Relaxed structures: MgZnSe2

Shear strain was applied to MgZnSe2 between [110] and [001]. The strain is the decrease of the right angle between them, in hundredths of a radian. Indices refer to the conventional cell of the ordered crystal (P4/mmm). On the cubic axes of the simpler crystal in which Zn and Mg aren't told apart, [001] is of the type <100> and [110] is of the type <100>. Only the atoms relaxed in the strained cells.

MgZnSe2 (P4/mmm), +2.25% shear strain between [110] and [001], relaxed in PBE:
{"group": "C2/m", "cell": {"a": 5.442, "b": 5.442, "c": 5.447, "beta": 91.29}, "sites": [["Mg", "2d", 0, 0.5, 0.5], ["Se", "2b", 0, 0.5, 0], ["Se", "2c", 0, 0, 0.5], ["Zn", "2a", 0, 0, 0]]}

MgZnSe2 (P4/mmm), +4.5% shear strain between [110] and [001], relaxed in PBE:
{"group": "C2/m", "cell": {"a": 5.443, "b": 5.442, "c": 5.448, "beta": 92.58}, "sites": [["Mg", "2d", 0, 0.5, 0.5], ["Se", "2b", 0, 0.5, 0], ["Se", "2c", 0, 0, 0.5], ["Zn", "2a", 0, 0, 0]]}

MgZnSe2 (P4/mmm), +6.75% shear strain between [110] and [001], relaxed in PBE:
{"group": "C2/m", "cell": {"a": 5.445, "b": 5.442, "c": 5.45, "beta": 93.87}, "sites": [["Mg", "2d", 0, 0.5, 0.5], ["Se", "2b", 0, 0.5, 0], ["Se", "2c", 0, 0, 0.5], ["Zn", "2a", 0, 0, 0]]}
